Crystal record: V12SnGeSi2 (Fm-3)

V12SnGeSi2 was derived from V6GeSi (Pm-3) by replacing 50% of the Ge by Sn in an ordered pattern.

Method
The geometry is from PBE (Quantum ESPRESSO, 60 Ry cutoff) under symmetry constraints. Values from the machine-learned potential PET-OMat-S and PBEsol (VASP) follow a separate relaxation.

Computing times, on virtual CPUs of a shared server
Method | k-points | One run
PBE (Quantum ESPRESSO) | 6×6×6 | 4 min on 8 CPUs
PBEsol (VASP) | 6×6×6 | not given
r2SCAN (GPAW) | 6×6×6 | not given
PET-OMat-S | n/a | under 1 s on 1 CPU
One run is the wall time to compute the 16-atom cell from scratch, at fixed geometry with those k-points, plus any analysis of its bands, orbitals and charges, which differs between methods.

The density of states is a broadened average over interpolated bands, and can be 20% or more from the value at the Fermi level itself. The orbitals' densities at the program's own Fermi level add up to more than the PBE density of states. Two such values in three are over 10% too low, and some by half.

Structure
The crystal is cubic (Fm-3). Its primitive cell in fractional coordinates:
a, b, c = 6.764, 6.764, 6.764 Å; α, β, γ = 60°, 120°, 120°
Si 0 0 0
Si 0.5 0.5 0.5
V 0.3629 0.3769 0.8629
V 0.8769 0.8629 0.3769
V 0.1371 0.6371 0.3769
V 0.6231 0.1231 0.8629
V 0.1371 0.3769 0.1231
V 0.6231 0.8629 0.6371
V 0.6231 0.6371 0.1231
V 0.1371 0.1231 0.6371
V 0.8769 0.3769 0.6371
V 0.3629 0.8629 0.1231
V 0.8769 0.6371 0.8629
V 0.3629 0.1231 0.3769
Sn 0.75 0.25 0.25
Ge 0.25 0.75 0.75

Properties
Method | Formation energy (eV/atom) | Volume per atom (Å³) | Bulk modulus (GPa) | Density of states within 0.4 eV of E_F (states/eV per atom)
PBE | −0.327 | 13.67 | n/a | 1.12
PET-OMat-S | −0.323 | 13.73 | 163 | n/a
PBEsol | −0.372 | 13.27 | n/a | 1.10

It has no band gap in PBE, and the states at the Fermi level are mainly V d.

Stability
At 0 K, PET-OMat-S finds no imaginary vibration at the zone centre. Its PBE energy of mixing from V6GeSi and V6SnSi in the Pm-3 structure is −5 meV/atom.